Monoclinic Rb2NaInICl3 from first principles

This crystal was modelled from K2NaInBr4 (P2/m) by replacing K by Rb, then replacing Br by I, then replacing 75% of the I by Cl in an ordered pattern.

The geometry is from HSE06 (our DFT code, 420 eV cutoff) under symmetry constraints. Single-point runs followed with G0W0@r2SCAN (VASP). Values from r2SCAN (our DFT code) follow a separate relaxation.

Computing times, on virtual CPUs of a shared Intel Xeon server
Method | k-points | One run
HSE06 (our DFT code) | 2×4×2 | 5.2 min on 1 CPU
r2SCAN (our DFT code) | 3×5×3 | 1.9 min on 1 CPU
G0W0@r2SCAN (VASP) | 2×4×2 | not given
evGW0@r2SCAN (VASP) | 2×2×2 | not given
One run is the wall time to compute the 8-atom cell from scratch, at fixed geometry with those k-points, plus any analysis of its bands, orbitals and charges, which differs between methods. Semilocal runs correct the energies, forces and stresses of HSE06 (our DFT code) for a coarse k-mesh, and a single run's time leaves them out.

The G0W0@r2SCAN gap is rough, as its basis and k-mesh aren't fully converged. Spin-orbit coupling is left out of the properties listed below, though the crystal holds I. The formation energy's elemental references include the I2 molecule. The HSE06 k-mesh is coarse, which can put its gap about 0.05 eV off.

Method | Band gap (eV) | Formation energy (eV/atom) | Volume per atom (Å³) | Harmonic-mean electron mass (m_e)
HSE06 | 4.16 | −1.605 | 36.71 | n/a
G0W0@r2SCAN | 5.53 | n/a | n/a | n/a
r2SCAN | 3.67 | −1.734 | 35.53 | 0.771

In HSE06 the gap is indirect. The self-consistent evGW0@r2SCAN in the program VASP gives a band gap of 5.68 eV.

At 0 K, HSE06 finds no imaginary vibration at the zone centre, though the machine-learned potential PET-MAD-S 1.6 finds it unstable, with imaginary vibration in a supercell of 16 atoms (down to 28i cm⁻¹).

The crystal is monoclinic (Pm). Its primitive cell in POSCAR format:
Rb2NaInICl3
1.0
8.3509 0 -0.2439
0 4.4812 0
-3.0351 0 7.9363
Na Rb Cl I In
1 2 3 1 1
Direct
0.429 0.5 0.0223
0.9853 0 0.9816
0.0581 0.5 0.519
0.2748 0 0.8086
0.2474 0.5 0.2327
0.7699 0.5 0.6969
0.7159 0 0.2354
0.5196 0 0.5034